Relaxed structures: Mg3H4Se5

Hydrostatic pressure was applied to Mg3H4Se5. The atoms and the lattice relaxed at each pressure.

Mg3H4Se5 (P-3m1), at 2 GPa, relaxed in PBE+D3(BJ) (GPAW):
{"group": "P-3m1", "cell": {"a": 4.004, "c": 14.6}, "sites": [["H", "2d", "1/3", "2/3", 0.2061], ["H", "2d", "1/3", "2/3", 0.8093], ["Mg", "1a", 0, 0, 0], ["Mg", "2d", "1/3", "2/3", 0.6056], ["Se", "1b", 0, 0, 0.5], ["Se", "2d", "1/3", "2/3", 0.3076], ["Se", "2d", "1/3", "2/3", 0.9106]]}

Mg3H4Se5 (P-3m1), at 4 GPa, relaxed in PBE+D3(BJ) (GPAW):
{"group": "P-3m1", "cell": {"a": 3.955, "c": 14.308}, "sites": [["H", "2d", "1/3", "2/3", 0.2011], ["H", "2d", "1/3", "2/3", 0.8057], ["Mg", "1a", 0, 0, 0], ["Mg", "2d", "1/3", "2/3", 0.6066], ["Se", "1b", 0, 0, 0.5], ["Se", "2d", "1/3", "2/3", 0.3046], ["Se", "2d", "1/3", "2/3", 0.909]]}

Mg3H4Se5 (P-3m1), at 6 GPa, relaxed in PBE+D3(BJ) (GPAW):
{"group": "P-3m1", "cell": {"a": 3.912, "c": 14.096}, "sites": [["H", "2d", "1/3", "2/3", 0.1976], ["H", "2d", "1/3", "2/3", 0.8031], ["Mg", "1a", 0, 0, 0], ["Mg", "2d", "1/3", "2/3", 0.6071], ["Se", "1b", 0, 0, 0.5], ["Se", "2d", "1/3", "2/3", 0.3025], ["Se", "2d", "1/3", "2/3", 0.9078]]}
